Cd2Zn3Hg3S2Te6 (C2)

This crystal was derived from BeHg3STe3 (Pmm2; itself made from HgTe by substitution) by replacing Be by Zn, then replacing Zn by Cd, then replacing 50% of the Hg by Zn in an ordered pattern.

How was it computed?
The geometry is from r2SCAN (VASP, 450 eV cutoff) under symmetry constraints. Single-point runs followed with the hybrid HSE06 (VASP). Values from PBEsol (VASP) follow a separate relaxation.

Computing times, on virtual CPUs of a shared Intel Xeon server
Method | k-points | One run
r2SCAN (VASP) | 3×3×3 | not given
r2SCAN (GPAW) | 3×3×3 | 25 min on 8 CPUs
PBEsol (VASP) | 3×3×3 | not given
TPSS (VASP) | 3×3×3 | not given
TPSSh (VASP) | 2×2×2 | not given
HSE06 (VASP) | 2×2×2 | not given
One run is the wall time to compute the 16-atom cell from scratch, at fixed geometry with those k-points, plus any analysis of its bands, orbitals and charges, which differs between methods.

Spin-orbit coupling is left out of the properties listed below, though the crystal holds Hg and Te. The formation energy's elemental references include the S8 molecule.

Where are the atoms?
The crystal is monoclinic (C2). Its primitive cell in fractional coordinates:
a, b, c = 7.597, 7.597, 8.809 Å; α, β, γ = 90.05°, 89.95°, 71.29°
Cd 0.0212 0.0212 0
Cd 0.5253 0.5253 0
S 0.3821 0.881 0.99
S 0.881 0.3821 0.01
Te 0.857 0.8924 0.7502
Te 0.3852 0.3529 0.7662
Te 0.3604 0.8826 0.5158
Te 0.8826 0.3604 0.4842
Te 0.8924 0.857 0.2498
Te 0.3529 0.3852 0.2338
Zn 0.4878 0.9868 0.7716
Zn 0.9931 0.9931 0.5
Zn 0.9868 0.4878 0.2284
Hg 0.9983 0.5032 0.7535
Hg 0.4907 0.4907 0.5
Hg 0.5032 0.9983 0.2465

What does the calculation predict?
Property | r2SCAN | HSE06 | PBEsol
Band gap (eV) | 0.58 | 1.02 | 0.15
Formation energy (eV/atom) | −0.457 | n/a | −0.333
Volume per atom (Å³) | 30.10 | n/a | 29.35
Harmonic-mean electron mass (m_e) | 0.064 | n/a | n/a

In r2SCAN the gap is direct in this ordered cell; the valence edge is mainly Te p.

What is known of its stability?
At 0 K, the machine-learned potential SevenNet-0 finds no imaginary vibration at the zone centre.